Computed properties of BeZn4Te5 (I-4)

BeZn4Te5 was derived from BeCd4Te5 (I-4; itself a constructed crystal) by replacing Cd by Zn.

Method
The geometry is from PBEsol (VASP, 450 eV cutoff) under symmetry constraints. Single-point runs followed with the hybrid HSE06 (VASP). Values from the machine-learned potential PET-MAD-S 1.6 follow a separate relaxation.

Computing times, on virtual CPUs of a shared Intel Xeon server
Method | k-points | One run
PBEsol (VASP) | 5×5×5 | 2.9 min on 1 CPU
r2SCAN (VASP) | 5×5×5 | 4.4 min on 6 CPUs
v2-sregTM (VASP) | 5×5×5 | 7.2 min on 2 CPUs
HSE06 (VASP) | 3×3×3 | 3.5 min on 16 CPUs
DD-PBE0 (VASP) | 3×3×3 | 2.6 min on 16 CPUs
PET-MAD-S 1.6 | n/a | under 1 s on 1 CPU
One run is the wall time to compute the 10-atom cell from scratch, at fixed geometry with those k-points, plus any analysis of its bands, orbitals and charges, which differs between methods. One run of DD-PBE0 (VASP) leaves out the run for its permittivity.

Spin-orbit coupling is left out of the properties listed below, though the crystal holds Te.

Structure
The crystal is tetragonal (I-4). Its primitive cell in POSCAR format:
BeZn4Te5
1.0
-4.7203 4.7203 2.9899
4.7203 -4.7203 2.9899
4.7203 4.7203 -2.9899
Be Zn Te
1 4 5
Direct
0 0 0
0.6012 0.7961 0.3969
0.7956 0.3988 0.1949
0.3992 0.2044 0.6031
0.2039 0.6008 0.8051
0.75 0.25 0.5
0.3274 0.0431 0.903
0.5756 0.6726 0.7157
0.1401 0.4244 0.097
0.9569 0.8599 0.2843

Properties
Band gap (eV): PBEsol gives 1.67, HSE06 gives 2.75
Formation energy (eV/atom): PBEsol gives −0.386, PET-MAD-S 1.6 gives −0.572
Volume per atom (Å³): PBEsol gives 26.65, PET-MAD-S 1.6 gives 27.28
Mean static permittivity: PBEsol gives 10.9
Bulk modulus (GPa): PBEsol gives 52, PET-MAD-S 1.6 gives 49

In PBEsol the gap is direct; the valence edge is mainly Te p; the conduction edge is mainly Zn s and Te s.

Experiment
The measured bulk modulus is 52.54 GPa (Elmahjoubi et al., 2023; on samples of about this composition whose sites are disordered), while PBEsol gives 52 GPa.

Stability
At 0 K, PBEsol finds no imaginary vibration at the zone centre.